Crystal record: Cd2SnSiP4 (I-42m)

This crystal was built from Cd2SnSiAs4 (I-42m) by replacing As by P.

How was it computed?
We optimised the atoms and lattice with plane-wave r2SCAN, keeping the symmetry. For comparison we relaxed it with the hybrid HSE06 and PBEsol.

Computing times, on virtual CPUs of a shared AMD EPYC server
Method | k-points | One run
r2SCAN | 9×9×9 | 2.2 min on 1 CPU
PBEsol | 9×9×9 | 76 s on 1 CPU
r2SCAN+SOC | 9×9×9 | 2.1 min on 2 CPUs
HSE06 | 9×9×9 | 47 s on 16 CPUs
One run is the wall time to compute the 8-atom cell from scratch, at fixed geometry with those k-points, plus any analysis of its bands, orbitals and charges, which differs between methods.

The formation energy's elemental references include orthorhombic P.

Where are the atoms?
The crystal is tetragonal (I-42m). Its primitive cell in JSON:
{"lattice_angstrom": [[-2.7966, 5.9455, -2.7966], [2.7966, 5.9455, 2.7966], [2.7966, -5.9455, -2.7966]], "species": ["Si", "P", "P", "P", "P", "Cd", "Cd", "Sn"], "fractional": [[0.5, 0.5, 0.0], [0.1561, 0.6115, 0.0], [0.3885, 0.3885, 0.5445], [0.6115, 0.1561, 0.0], [0.8439, 0.8439, 0.4555], [0.25, 0.75, 0.5], [0.75, 0.25, 0.5], [0.0, 0.0, 0.0]]}

Cd has 4 P at 2.54 Å; Si has 4 P at 2.27 Å; Sn has 4 P at 2.56 Å.

What is known of its stability?
At 0 K, r2SCAN finds no imaginary vibration at the zone centre.

What does the calculation predict?
Property | r2SCAN | HSE06 | PBEsol
Band gap (eV) | 0.54 | 0.98 | 0.21
Formation energy (eV/atom) | −0.184 | −0.172 | −0.108
Volume per atom (Å³) | 23.25 | 23.23 | 22.86
Bulk modulus (GPa) | n/a | n/a | 73
Shear modulus (GPa) | n/a | n/a | 33
Debye temperature from elasticity (K) | n/a | n/a | 317

In r2SCAN the gap is direct; the valence edge is mainly P p.